Relaxed structures: In3GaTe4

Films of In3GaTe4 with (100) faces were cut to different thicknesses. Each has the bulk's composition, and bare surfaces. The in-plane lattice was held at the bulk's, and all atoms relaxed.

In3GaTe4 (I-42m), relaxed in LDA:
{"group": "I-42m", "cell": {"a": 8.194, "c": 6.805}, "sites": [["Ga", "2a", 0, 0, 0], ["In", "2b", 0, 0, 0.5], ["In", "4c", 0, 0.5, 0], ["Te", "8i", 0.1828, 0.1828, 0.2332]]}

The (100) surface of In3GaTe4 (I-42m), 4.1 Å film, relaxed in LDA:
8
Lattice="8.1941 0 0 0 6.8052 0 0 0 15.9935" pbc="T T F"
Te 5.627 1.818 6.546
Te 2.567 4.987 6.546
In 0 0 7.997
In 4.097 0 7.997
In 0 3.403 7.997
Ga 4.097 3.403 7.997
Te 2.567 1.818 9.448
Te 5.627 4.987 9.448

The (100) surface of In3GaTe4 (I-42m), 8.2 Å film, relaxed in LDA:
16
Lattice="8.1941 0 0 0 6.8052 0 0 0 20.0968" pbc="T T F"
Te 5.648 1.849 6.538
Te 2.546 4.956 6.538
In 4.097 0 7.862
Ga 4.097 3.403 7.941
In 0 0 8.148
In 0 3.403 8.197
Te 2.644 1.791 9.501
Te 5.55 5.014 9.501
Te 6.741 1.611 10.596
Te 1.453 5.194 10.596
In 4.097 0 11.9
In 4.097 3.403 11.948
Ga 0 0 12.156
In 0 3.403 12.234
Te 1.551 1.553 13.559
Te 6.643 5.252 13.559

The (100) surface of In3GaTe4 (I-42m), 12.3 Å film, relaxed in LDA:
24
Lattice="8.1941 0 0 0 6.8052 0 0 0 24.2001" pbc="T T F"
Te 5.618 1.852 6.555
Te 2.576 4.954 6.555
In 4.097 0 7.912
Ga 4.097 3.403 7.989
In 0 0 8.117
In 0 3.403 8.161
Te 2.614 1.787 9.513
Te 5.58 5.018 9.513
Te 6.716 1.581 10.579
Te 1.478 5.224 10.579
Ga 0 0 12.1
In 4.097 0 12.1
In 0 3.403 12.1
In 4.097 3.403 12.1
Te 1.478 1.581 13.621
Te 6.716 5.224 13.621
Te 5.58 1.787 14.687
Te 2.614 5.018 14.687
In 0 3.403 16.039
In 0 0 16.084
Ga 4.097 3.403 16.211
In 4.097 0 16.289
Te 2.576 1.852 17.645
Te 5.618 4.954 17.645

The (100) surface of In3GaTe4 (I-42m), 16.4 Å film, relaxed in LDA:
32
Lattice="8.1941 0 0 0 6.8052 0 0 0 28.3034" pbc="T T F"
Te 5.633 1.856 6.584
Te 2.561 4.949 6.584
In 4.097 0 7.916
Ga 4.097 3.403 8.01
In 0 0 8.154
In 0 3.403 8.205
Te 2.627 1.781 9.539
Te 5.568 5.024 9.539
Te 6.733 1.59 10.615
Te 1.461 5.215 10.615
In 4.097 0 12.046
Ga 0 0 12.143
In 4.097 3.403 12.103
In 0 3.403 12.167
Te 1.515 1.578 13.634
Te 6.679 5.227 13.634
Te 5.612 1.824 14.669
Te 2.582 4.981 14.669
In 4.097 0 16.137
In 0 0 16.2
Ga 4.097 3.403 16.16
In 0 3.403 16.258
Te 2.636 1.812 17.689
Te 5.558 4.993 17.689
Te 6.724 1.621 18.764
Te 1.471 5.184 18.764
In 4.097 0 20.099
In 4.097 3.403 20.149
Ga 0 0 20.294
In 0 3.403 20.388
Te 1.536 1.547 21.719
Te 6.658 5.259 21.719
